Crystal record: Fe3CoAl2In2 (P4mm)

This crystal was modelled from Fe3CoAl4 (P4/mmm) by making a 2 + 2 superlattice of Al and In (001) planes.

The geometry is from PBEsol (VASP, 450 eV cutoff) under symmetry constraints. Single-point runs followed with TM (VASP). Values from the machine-learned potential SevenNet-l3i5 follow a separate relaxation.

Computing times, on virtual CPUs of a shared AMD EPYC server
Method | k-points | One run
PBEsol (VASP) | 14×14×4 | not given
TM (VASP) | 14×14×4 | not given
SevenNet-l3i5 | n/a | under 1 s on 1 CPU
PBEsol+DMFT (w2dynamics) | 12×12×4 | 13 min on 16 CPUs
One run is the wall time to compute the 8-atom cell from scratch, at fixed geometry with those k-points, plus any analysis of its bands, orbitals and charges, which differs between methods. DMFT's k-points and times are for primitive cells, which can have fewer atoms, and one run covers its bands and all the iterations of its loop.

A machine-learned potential finds that this structure, once disturbed, distorts and gains at least 7 meV per atom. TM is Tao and Mo's meta-GGA, which comes from an expansion of the density matrix. The density of states is a broadened average over interpolated bands, and can be 20% or more from the value at the Fermi level itself. The spins were started parallel, and another order may lie lower.

The crystal is tetragonal (P4mm). Its primitive cell in extended XYZ format, in Å:
8
Lattice="2.8822 0 0 0 2.8822 0 0 0 12.8475" pbc="T T T"
In 1.441 1.441 1.348
In 1.441 1.441 5.113
Al 1.441 1.441 11.003
Al 1.441 1.441 8.222
Fe 0 0 12.403
Fe 0 0 3.239
Fe 0 0 9.641
Co 0 0 6.845

Property | PBEsol | SevenNet-l3i5 | TM
Formation energy (eV/atom) | −0.076 | −0.125 | n/a
Spin moment per atom (μB) | 0.48 | n/a | 0.58
Volume per atom (Å³) | 13.34 | 13.59 | n/a
Bulk modulus (GPa) | n/a | 155 | n/a
Density of states within 0.4 eV of E_F (states/eV per atom) | 1.01 | n/a | 0.86

It has no band gap in PBEsol, and the states at the Fermi level are mainly Fe d. Dynamical mean-field theory (PBEsol+DMFT in w2dynamics; U = 7.3 eV and J = 0.88 eV on Co d; U = 6.6 eV and J = 0.82 eV on Fe d) describes the paramagnet at 600 K. Such results depend on U and J. The paramagnet is a metal whose quasiparticles are damped, so its mass enhancement is rough. It has a mass enhancement of 3.6 and unscreened d moments of up to 1.9 μB.

At 0 K, SevenNet-l3i5 finds no imaginary vibration in a supercell of 32 atoms.